Relaxed structures: WPt3

In WPt3, every Pt atom was replaced by Ag or Au. Each began in the structure of WPt3, and the atoms and the lattice relaxed within its symmetry.

WPt3 (Pmmm), relaxed in r2SCAN (our DFT code):
{"group": "Pmmm", "cell": {"a": 2.777, "b": 3.971, "c": 5.524}, "sites": [["Pt", "1c", 0, 0, 0.5], ["Pt", "2t", 0.5, 0.5, 0.2416], ["W", "1a", 0, 0, 0]]}

WPt3 (Pmmm), relaxed in PBEsol (our DFT code):
{"group": "Pmmm", "cell": {"a": 2.764, "b": 3.952, "c": 5.499}, "sites": [["Pt", "1c", 0, 0, 0.5], ["Pt", "2t", 0.5, 0.5, 0.2419], ["W", "1a", 0, 0, 0]]}

WPt3 (Pmmm), relaxed in SG4 (VASP):
{"group": "Pmmm", "cell": {"a": 2.762, "b": 3.951, "c": 5.494}, "sites": [["Pt", "1c", 0, 0, 0.5], ["Pt", "2t", 0.5, 0.5, 0.2423], ["W", "1a", 0, 0, 0]]}

WPt3 (Pmmm), relaxed in HSE06 (our DFT code):
{"group": "Pmmm", "cell": {"a": 2.769, "b": 3.952, "c": 5.514}, "sites": [["Pt", "1c", 0, 0, 0.5], ["Pt", "2t", 0.5, 0.5, 0.2411], ["W", "1a", 0, 0, 0]]}

WAg3 (Pmmm), unstable to distortion according to a learned potential, relaxed in PBEsol (our DFT code):
{"group": "Pmmm", "cell": {"a": 2.685, "b": 4.176, "c": 5.808}, "sites": [["Ag", "1c", 0, 0, 0.5], ["Ag", "2t", 0.5, 0.5, 0.2423], ["W", "1a", 0, 0, 0]]}

WAg3 (Pmmm), unstable to distortion according to a learned potential, relaxed in SG4 (VASP):
{"group": "Pmmm", "cell": {"a": 2.688, "b": 4.176, "c": 5.8}, "sites": [["Ag", "1c", 0, 0, 0.5], ["Ag", "2t", 0.5, 0.5, 0.2427], ["W", "1a", 0, 0, 0]]}

WAg3 (Pmmm), unstable to distortion according to a learned potential, relaxed in HSE06 (our DFT code):
{"group": "Pmmm", "cell": {"a": 2.696, "b": 4.211, "c": 5.97}, "sites": [["Ag", "1c", 0, 0, 0.5], ["Ag", "2t", 0.5, 0.5, 0.2383], ["W", "1a", 0, 0, 0]]}

WAu3 (Pmmm), unstable to distortion according to a learned potential, relaxed in r2SCAN (our DFT code):
{"group": "Pmmm", "cell": {"a": 2.789, "b": 4.038, "c": 6.021}, "sites": [["Au", "1c", 0, 0, 0.5], ["Au", "2t", 0.5, 0.5, 0.2342], ["W", "1a", 0, 0, 0]]}

WAu3 (Pmmm), unstable to distortion according to a learned potential, relaxed in PBEsol (our DFT code):
{"group": "Pmmm", "cell": {"a": 2.781, "b": 4.014, "c": 5.927}, "sites": [["Au", "1c", 0, 0, 0.5], ["Au", "2t", 0.5, 0.5, 0.2364], ["W", "1a", 0, 0, 0]]}

WAu3 (Pmmm), unstable to distortion according to a learned potential, relaxed in SG4 (VASP):
{"group": "Pmmm", "cell": {"a": 2.784, "b": 4.011, "c": 5.906}, "sites": [["Au", "1c", 0, 0, 0.5], ["Au", "2t", 0.5, 0.5, 0.2372], ["W", "1a", 0, 0, 0]]}

WAu3 (Pmmm), unstable to distortion according to a learned potential, relaxed in HSE06 (our DFT code):
{"group": "Pmmm", "cell": {"a": 2.77, "b": 4.046, "c": 6.043}, "sites": [["Au", "1c", 0, 0, 0.5], ["Au", "2t", 0.5, 0.5, 0.2338], ["W", "1a", 0, 0, 0]]}

WAu3 (Pmmm), held on the lattice of WPt3, relaxed in r2SCAN (our DFT code):
{"group": "Pmmm", "cell": {"a": 2.777, "b": 3.971, "c": 5.525}, "sites": [["Au", "1c", 0, 0, 0.5], ["Au", "2t", 0.5, 0.5, 0.2425], ["W", "1a", 0, 0, 0]]}

WAu3 (Pmmm), held on the lattice of WPt3, relaxed in PBEsol (our DFT code):
{"group": "Pmmm", "cell": {"a": 2.764, "b": 3.952, "c": 5.499}, "sites": [["Au", "1c", 0, 0, 0.5], ["Au", "2t", 0.5, 0.5, 0.2428], ["W", "1a", 0, 0, 0]]}

WAu3 (Pmmm), held on the lattice of WPt3, relaxed in SG4 (VASP):
{"group": "Pmmm", "cell": {"a": 2.762, "b": 3.951, "c": 5.494}, "sites": [["Au", "1c", 0, 0, 0.5], ["Au", "2t", 0.5, 0.5, 0.2432], ["W", "1a", 0, 0, 0]]}

WAu3 (Pmmm), held on the lattice of WPt3, relaxed in HSE06 (our DFT code):
{"group": "Pmmm", "cell": {"a": 2.769, "b": 3.952, "c": 5.514}, "sites": [["Au", "1c", 0, 0, 0.5], ["Au", "2t", 0.5, 0.5, 0.2424], ["W", "1a", 0, 0, 0]]}
